Relaxed structures: YIn3

Hydrostatic pressure was applied to YIn3. The atoms and the lattice relaxed at each pressure.

YIn3 (Pm-3m), at 2 GPa, relaxed in PBEsol (our DFT code):
{"group": "Pm-3m", "cell": {"a": 4.521}, "sites": [["In", "3c", 0, 0.5, 0.5], ["Y", "1a", 0, 0, 0]]}

YIn3 (Pm-3m), at 2 GPa, relaxed in PBE (VASP):
{"group": "Pm-3m", "cell": {"a": 4.599}, "sites": [["In", "3c", 0, 0.5, 0.5], ["Y", "1a", 0, 0, 0]]}

YIn3 (Pm-3m), at 2 GPa, relaxed in r2SCAN (our DFT code):
{"group": "Pm-3m", "cell": {"a": 4.57}, "sites": [["In", "3c", 0, 0.5, 0.5], ["Y", "1a", 0, 0, 0]]}

YIn3 (Pm-3m), at 2 GPa, relaxed in LDA (SIESTA):
{"group": "Pm-3m", "cell": {"a": 4.474}, "sites": [["In", "3c", 0, 0.5, 0.5], ["Y", "1a", 0, 0, 0]]}

YIn3 (Pm-3m), at 4 GPa, relaxed in PBEsol (our DFT code):
{"group": "Pm-3m", "cell": {"a": 4.483}, "sites": [["In", "3c", 0, 0.5, 0.5], ["Y", "1a", 0, 0, 0]]}

YIn3 (Pm-3m), at 4 GPa, relaxed in PBE (VASP):
{"group": "Pm-3m", "cell": {"a": 4.555}, "sites": [["In", "3c", 0, 0.5, 0.5], ["Y", "1a", 0, 0, 0]]}

YIn3 (Pm-3m), at 4 GPa, relaxed in r2SCAN (our DFT code):
{"group": "Pm-3m", "cell": {"a": 4.53}, "sites": [["In", "3c", 0, 0.5, 0.5], ["Y", "1a", 0, 0, 0]]}

YIn3 (Pm-3m), at 4 GPa, relaxed in LDA (SIESTA):
{"group": "Pm-3m", "cell": {"a": 4.439}, "sites": [["In", "3c", 0, 0.5, 0.5], ["Y", "1a", 0, 0, 0]]}

YIn3 (Pm-3m), at 6 GPa, relaxed in PBEsol (our DFT code):
{"group": "Pm-3m", "cell": {"a": 4.448}, "sites": [["In", "3c", 0, 0.5, 0.5], ["Y", "1a", 0, 0, 0]]}

YIn3 (Pm-3m), at 6 GPa, relaxed in PBE (VASP):
{"group": "Pm-3m", "cell": {"a": 4.517}, "sites": [["In", "3c", 0, 0.5, 0.5], ["Y", "1a", 0, 0, 0]]}

YIn3 (Pm-3m), at 6 GPa, relaxed in r2SCAN (our DFT code):
{"group": "Pm-3m", "cell": {"a": 4.494}, "sites": [["In", "3c", 0, 0.5, 0.5], ["Y", "1a", 0, 0, 0]]}

YIn3 (Pm-3m), at 6 GPa, relaxed in LDA (SIESTA):
{"group": "Pm-3m", "cell": {"a": 4.408}, "sites": [["In", "3c", 0, 0.5, 0.5], ["Y", "1a", 0, 0, 0]]}

YIn3 (Pm-3m), at 8 GPa, relaxed in PBEsol (our DFT code):
{"group": "Pm-3m", "cell": {"a": 4.417}, "sites": [["In", "3c", 0, 0.5, 0.5], ["Y", "1a", 0, 0, 0]]}

YIn3 (Pm-3m), at 8 GPa, relaxed in PBE (VASP):
{"group": "Pm-3m", "cell": {"a": 4.482}, "sites": [["In", "3c", 0, 0.5, 0.5], ["Y", "1a", 0, 0, 0]]}

YIn3 (Pm-3m), at 8 GPa, relaxed in r2SCAN (our DFT code):
{"group": "Pm-3m", "cell": {"a": 4.461}, "sites": [["In", "3c", 0, 0.5, 0.5], ["Y", "1a", 0, 0, 0]]}

YIn3 (Pm-3m), at 8 GPa, relaxed in LDA (SIESTA):
{"group": "Pm-3m", "cell": {"a": 4.379}, "sites": [["In", "3c", 0, 0.5, 0.5], ["Y", "1a", 0, 0, 0]]}
